Relaxed structures: ScOs2

In ScOs2, one Sc atom in 12 was replaced by Ti or Hf. All runs used one cell of 36 atoms, in which the atoms and the lattice relaxed.

Ti substituting for Sc in ScOs2 (P63/mmc), 1 in 12, relaxed in r2SCAN:
{"group": "P31m", "cell": {"a": 8.942, "c": 8.545}, "sites": [["Os", "3c", 0, 0.4927, 0.749], ["Os", "3c", 0, 0.6664, 0.9995], ["Os", "3c", 0, 0.6712, 0.4996], ["Os", "3c", 0, 0.8398, 0.2513], ["Os", "6d", 0.16, 0.3312, 0.7488], ["Os", "6d", 0.1726, 0.6662, 0.2501], ["Sc", "1a", 0, 0, 0.9353], ["Sc", "2b", "1/3", "2/3", 0.5665], ["Sc", "2b", "1/3", "2/3", 0.9324], ["Sc", "3c", 0, 0.3312, 0.4331], ["Sc", "3c", 0, 0.3328, 0.0671], ["Ti", "1a", 0, 0, 0.5749]]}

Ti substituting for Sc in ScOs2 (P63/mmc), 1 in 12, relaxed in PBEsol:
{"group": "P31m", "cell": {"a": 8.912, "c": 8.477}, "sites": [["Os", "3c", 0, 0.1603, 0.7487], ["Os", "3c", 0, 0.3293, 0.5004], ["Os", "3c", 0, 0.3338, 0.0004], ["Os", "3c", 0, 0.507, 0.2509], ["Os", "6d", 0.1601, 0.8288, 0.2511], ["Os", "6d", 0.1724, 0.5062, 0.7499], ["Sc", "1a", 0, 0, 0.0648], ["Sc", "2b", "1/3", "2/3", 0.0671], ["Sc", "2b", "1/3", "2/3", 0.4338], ["Sc", "3c", 0, 0.6673, 0.9333], ["Sc", "3c", 0, 0.6687, 0.5665], ["Ti", "1a", 0, 0, 0.4266]]}
